Relaxed structures: La2Cu4Ga3Sn

One point defect at a time was put into La2Cu4Ga3Sn: Cu-on-Ga antisite (4-fold site); Sn-on-Ga antisite (4-fold site); Cu-on-Ga antisite (5-fold site). The perfect cell has 30 atoms. Its lattice was held, and the atoms relaxed.

La2Cu4Ga3Sn (P-4m2), relaxed in r2SCAN:
{"group": "P-4m2", "cell": {"a": 4.317, "c": 10.239}, "sites": [["Cu", "1a", 0, 0, 0], ["Cu", "1b", 0.5, 0.5, 0], ["Cu", "2g", 0, 0.5, 0.6416], ["Ga", "1c", 0.5, 0.5, 0.5], ["Ga", "2g", 0, 0.5, 0.8806], ["La", "2g", 0, 0.5, 0.2364], ["Sn", "1d", 0, 0, 0.5]]}

La2Cu4Ga3Sn (P-4m2), relaxed in PBEsol:
{"group": "P-4m2", "cell": {"a": 4.28, "c": 10.136}, "sites": [["Cu", "1a", 0, 0, 0], ["Cu", "1b", 0.5, 0.5, 0], ["Cu", "2g", 0, 0.5, 0.642], ["Ga", "1c", 0.5, 0.5, 0.5], ["Ga", "2g", 0, 0.5, 0.88], ["La", "2g", 0, 0.5, 0.2361], ["Sn", "1d", 0, 0, 0.5]]}

A neutral Cu-on-Ga antisite (4-fold site) in La2Cu4Ga3Sn (P-4m2), 30-atom cell, relaxed in r2SCAN:
{"group": "C222", "cell": {"a": 6.105, "b": 18.316, "c": 10.239}, "sites": [["Cu", "2a", 0, 0, 0], ["Cu", "2b", 0, 0.5, 0], ["Cu", "2d", 0, 0, 0.5], ["Cu", "4g", 0, 0.1681, 0], ["Cu", "4g", 0, 0.3324, 0], ["Cu", "4k", 0.25, 0.25, 0.3636], ["Cu", "8l", 0.241, 0.4155, 0.6432], ["Ga", "4h", 0, 0.3318, 0.5], ["Ga", "4k", 0.25, 0.25, 0.1225], ["Ga", "8l", 0.2491, 0.084, 0.8814], ["La", "4k", 0.25, 0.25, 0.7606], ["La", "8l", 0.2499, 0.083, 0.2367], ["Sn", "2c", 0, 0.5, 0.5], ["Sn", "4h", 0, 0.1616, 0.5]]}

A neutral Cu-on-Ga antisite (4-fold site) in La2Cu4Ga3Sn (P-4m2), 30-atom cell, relaxed in PBEsol:
{"group": "C222", "cell": {"a": 6.053, "b": 18.16, "c": 10.136}, "sites": [["Cu", "2a", 0, 0, 0], ["Cu", "2b", 0, 0.5, 0], ["Cu", "2d", 0, 0, 0.5], ["Cu", "4g", 0, 0.169, 0], ["Cu", "4g", 0, 0.3316, 0], ["Cu", "4k", 0.25, 0.25, 0.3642], ["Cu", "8l", 0.2414, 0.4159, 0.6441], ["Ga", "4h", 0, 0.3322, 0.5], ["Ga", "4k", 0.25, 0.25, 0.1247], ["Ga", "8l", 0.249, 0.0844, 0.8816], ["La", "4k", 0.25, 0.25, 0.7601], ["La", "8l", 0.2493, 0.0828, 0.2363], ["Sn", "2c", 0, 0.5, 0.5], ["Sn", "4h", 0, 0.1612, 0.5]]}

A neutral Sn-on-Ga antisite (4-fold site) in La2Cu4Ga3Sn (P-4m2), 30-atom cell, relaxed in r2SCAN:
{"group": "C222", "cell": {"a": 6.105, "b": 18.316, "c": 10.239}, "sites": [["Cu", "2a", 0, 0, 0], ["Cu", "2b", 0, 0.5, 0], ["Cu", "4g", 0, 0.1664, 0], ["Cu", "4g", 0, 0.3335, 0], ["Cu", "4k", 0.25, 0.25, 0.3548], ["Cu", "8l", 0.2404, 0.4123, 0.6442], ["Ga", "4h", 0, 0.3322, 0.5], ["Ga", "4k", 0.25, 0.25, 0.1177], ["Ga", "8l", 0.2498, 0.4168, 0.8813], ["La", "4k", 0.25, 0.25, 0.7655], ["La", "8l", 0.2495, 0.4163, 0.234], ["Sn", "2c", 0, 0.5, 0.5], ["Sn", "2d", 0, 0, 0.5], ["Sn", "4h", 0, 0.1699, 0.5]]}

A neutral Sn-on-Ga antisite (4-fold site) in La2Cu4Ga3Sn (P-4m2), 30-atom cell, relaxed in PBEsol:
{"group": "C222", "cell": {"a": 6.053, "b": 18.16, "c": 10.136}, "sites": [["Cu", "2a", 0, 0, 0], ["Cu", "2b", 0, 0.5, 0], ["Cu", "4g", 0, 0.1664, 0], ["Cu", "4g", 0, 0.3336, 0], ["Cu", "4k", 0.25, 0.25, 0.3544], ["Cu", "8l", 0.2403, 0.4123, 0.6446], ["Ga", "4h", 0, 0.3322, 0.5], ["Ga", "4k", 0.25, 0.25, 0.118], ["Ga", "8l", 0.2499, 0.4168, 0.8809], ["La", "4k", 0.25, 0.25, 0.7658], ["La", "8l", 0.2497, 0.4164, 0.2339], ["Sn", "2c", 0, 0.5, 0.5], ["Sn", "2d", 0, 0, 0.5], ["Sn", "4h", 0, 0.1698, 0.5]]}

A neutral Cu-on-Ga antisite (5-fold site) in La2Cu4Ga3Sn (P-4m2), 30-atom cell, relaxed in r2SCAN:
30
Lattice="4.3172 -4.3172 0 -4.3172 -8.6345 0 0 0 -10.2394" pbc="T T T"
Cu 0.028 -8.523 -10.219
Cu -2.046 -6.446 -10.22
Cu 2.046 -2.188 -10.22
Cu -0.028 -0.111 -10.219
Ga -2.159 -8.634 -9.076
Ga -2.138 -4.299 -9.028
Ga 2.138 -4.336 -9.028
La 0 -10.793 -7.901
La 0.015 -6.469 -7.796
La -0.015 -2.165 -7.796
Cu 2.144 -8.65 -6.574
Cu -2.159 -8.634 -6.622
Cu 2.173 -4.302 -6.574
Sn 0.022 -12.903 -5.12
Ga -2.138 -10.775 -5.118
Sn -0.022 -8.683 -5.12
Ga -2.179 -6.494 -5.118
Ga 2.159 -6.476 -5.129
Sn 0 -4.317 -5.124
Cu -0.007 -6.493 -3.712
Cu 0.007 -2.142 -3.712
Cu 0 -10.793 -3.541
La 2.116 -8.675 -2.433
La 2.201 -4.277 -2.433
La -2.159 -8.634 -2.349
Ga 0.061 -6.414 -1.283
Ga -0.061 -2.22 -1.283
Cu 0 -10.793 -1.046
Cu 2.159 -6.476 -0.017
Cu 0 -4.317 -0.019

A neutral Cu-on-Ga antisite (5-fold site) in La2Cu4Ga3Sn (P-4m2), 30-atom cell, relaxed in PBEsol:
30
Lattice="4.2799 -4.2799 0 -4.2804 -8.5603 0 0 0 -10.1362" pbc="T T T"
Cu 0.04 -8.453 -10.122
Cu -2.032 -6.38 -10.122
Cu 2.031 -2.18 -10.122
Cu -0.04 -0.108 -10.122
Ga -2.14 -8.56 -8.989
Ga -2.113 -4.256 -8.916
Ga 2.113 -4.304 -8.916
La 0 -10.7 -7.836
La 0.009 -6.419 -7.719
La -0.009 -2.141 -7.719
Cu -2.14 -8.56 -6.569
Cu 2.125 -8.576 -6.503
Cu 2.155 -4.264 -6.503
Ga -2.119 -10.68 -5.069
Sn -0.028 -8.613 -5.07
Sn -4.253 -8.507 -5.07
Ga -2.162 -6.441 -5.069
Ga 2.14 -6.42 -5.077
Sn 0 -4.28 -5.07
Cu -0.009 -6.441 -3.674
Cu 0.009 -2.12 -3.674
Cu 0 -10.7 -3.497
La 2.094 -8.604 -2.408
La 2.186 -4.236 -2.408
La -2.14 -8.56 -2.31
Ga 0.063 -6.357 -1.279
Ga -0.063 -2.203 -1.279
Cu 0 -10.7 -1.039
Cu 2.14 -6.42 -0.012
Cu 0 -4.28 -0.014
